Relaxed structures: Mo3Co3Al2

In Mo3Co3Al2, every Mo atom was replaced by Ti, Nb, Ta or W. Each began in the structure of Mo3Co3Al2, and the atoms and the lattice relaxed within its symmetry.

Mo3Co3Al2 (R32), relaxed in PBEsol (our DFT code):
{"group": "R32", "cell": {"a": 6.936, "c": 7.544}, "sites": [["Al", "6c", 0, 0, 0.1997], ["Co", "9d", 0, 0.2988, 0], ["Mo", "9e", 0, 0.7643, 0.5]]}

Mo3Co3Al2 (R32), relaxed in N12 (VASP):
{"group": "R32", "cell": {"a": 6.946, "c": 7.547}, "sites": [["Al", "6c", 0, 0, 0.2059], ["Co", "9d", 0, 0.295, 0], ["Mo", "9e", 0, 0.762, 0.5]]}

Mo3Co3Al2 (R32), relaxed in HSE06 (our DFT code):
{"group": "R32", "cell": {"a": 6.907, "c": 7.566}, "sites": [["Al", "6c", 0, 0, 0.1977], ["Co", "9d", 0, 0.2976, 0], ["Mo", "9e", 0, 0.7667, 0.5]]}

Ti3Co3Al2 (R32), relaxed in r2SCAN (our DFT code):
{"group": "R32", "cell": {"a": 6.951, "c": 7.69}, "sites": [["Al", "6c", 0, 0, 0.1978], ["Co", "9d", 0, 0.31, 0], ["Ti", "9e", 0, 0.7587, 0.5]]}

Ti3Co3Al2 (R32), relaxed in PBEsol (our DFT code):
{"group": "R32", "cell": {"a": 6.923, "c": 7.636}, "sites": [["Al", "6c", 0, 0, 0.1983], ["Co", "9d", 0, 0.3087, 0], ["Ti", "9e", 0, 0.7578, 0.5]]}

Ti3Co3Al2 (R32), relaxed in N12 (VASP):
{"group": "R32", "cell": {"a": 6.89, "c": 7.658}, "sites": [["Al", "6c", 0, 0, 0.2088], ["Co", "9d", 0, 0.2955, 0], ["Ti", "9e", 0, 0.7579, 0.5]]}

Ti3Co3Al2 (R32), relaxed in HSE06 (our DFT code):
{"group": "R32", "cell": {"a": 6.897, "c": 7.752}, "sites": [["Al", "6c", 0, 0, 0.2002], ["Co", "9d", 0, 0.3106, 0], ["Ti", "9e", 0, 0.7629, 0.5]]}

Nb3Co3Al2 (R32), relaxed in PBEsol (our DFT code):
{"group": "R32", "cell": {"a": 7.082, "c": 7.698}, "sites": [["Al", "6c", 0, 0, 0.2015], ["Co", "9d", 0, 0.2957, 0], ["Nb", "9e", 0, 0.7552, 0.5]]}

Nb3Co3Al2 (R32), relaxed in N12 (VASP):
{"group": "R32", "cell": {"a": 7.062, "c": 7.76}, "sites": [["Al", "6c", 0, 0, 0.2115], ["Co", "9d", 0, 0.2897, 0], ["Nb", "9e", 0, 0.7551, 0.5]]}

Nb3Co3Al2 (R32), relaxed in HSE06 (our DFT code):
{"group": "R32", "cell": {"a": 7.056, "c": 7.754}, "sites": [["Al", "6c", 0, 0, 0.2017], ["Co", "9d", 0, 0.2936, 0], ["Nb", "9e", 0, 0.7566, 0.5]]}

Ta3Co3Al2 (R32), relaxed in PBEsol (our DFT code):
{"group": "R32", "cell": {"a": 7.065, "c": 7.764}, "sites": [["Al", "6c", 0, 0, 0.2022], ["Co", "9d", 0, 0.2957, 0], ["Ta", "9e", 0, 0.7584, 0.5]]}

Ta3Co3Al2 (R32), relaxed in N12 (VASP):
{"group": "R32", "cell": {"a": 7.044, "c": 7.81}, "sites": [["Al", "6c", 0, 0, 0.2129], ["Co", "9d", 0, 0.2904, 0], ["Ta", "9e", 0, 0.7564, 0.5]]}

Ta3Co3Al2 (R32), relaxed in HSE06 (our DFT code):
{"group": "R32", "cell": {"a": 7.052, "c": 7.822}, "sites": [["Al", "6c", 0, 0, 0.2027], ["Co", "9d", 0, 0.2942, 0], ["Ta", "9e", 0, 0.7595, 0.5]]}

W3Co3Al2 (R32), relaxed in PBEsol (our DFT code):
{"group": "R32", "cell": {"a": 6.954, "c": 7.593}, "sites": [["Al", "6c", 0, 0, 0.1988], ["Co", "9d", 0, 0.2976, 0], ["W", "9e", 0, 0.7669, 0.5]]}

W3Co3Al2 (R32), relaxed in N12 (VASP):
{"group": "R32", "cell": {"a": 6.967, "c": 7.593}, "sites": [["Al", "6c", 0, 0, 0.2013], ["Co", "9d", 0, 0.296, 0], ["W", "9e", 0, 0.7659, 0.5]]}

W3Co3Al2 (R32), relaxed in HSE06 (our DFT code):
{"group": "R32", "cell": {"a": 6.941, "c": 7.607}, "sites": [["Al", "6c", 0, 0, 0.1962], ["Co", "9d", 0, 0.2974, 0], ["W", "9e", 0, 0.7688, 0.5]]}

Ti3Co3Al2 (R32), held on the lattice of Mo3Co3Al2, relaxed in r2SCAN (our DFT code):
{"group": "R32", "cell": {"a": 6.957, "c": 7.577}, "sites": [["Al", "6c", 0, 0, 0.1956], ["Co", "9d", 0, 0.3106, 0], ["Ti", "9e", 0, 0.7579, 0.5]]}

Ti3Co3Al2 (R32), held on the lattice of Mo3Co3Al2, relaxed in PBEsol (our DFT code):
{"group": "R32", "cell": {"a": 6.936, "c": 7.544}, "sites": [["Al", "6c", 0, 0, 0.1966], ["Co", "9d", 0, 0.3093, 0], ["Ti", "9e", 0, 0.7572, 0.5]]}

Ti3Co3Al2 (R32), held on the lattice of Mo3Co3Al2, relaxed in N12 (VASP):
{"group": "R32", "cell": {"a": 6.946, "c": 7.545}, "sites": [["Al", "6c", 0, 0, 0.2045], ["Co", "9d", 0, 0.299, 0], ["Ti", "9e", 0, 0.7585, 0.5]]}

Ti3Co3Al2 (R32), held on the lattice of Mo3Co3Al2, relaxed in HSE06 (our DFT code):
{"group": "R32", "cell": {"a": 6.908, "c": 7.566}, "sites": [["Al", "6c", 0, 0, 0.1962], ["Co", "9d", 0, 0.3123, 0], ["Ti", "9e", 0, 0.7618, 0.5]]}
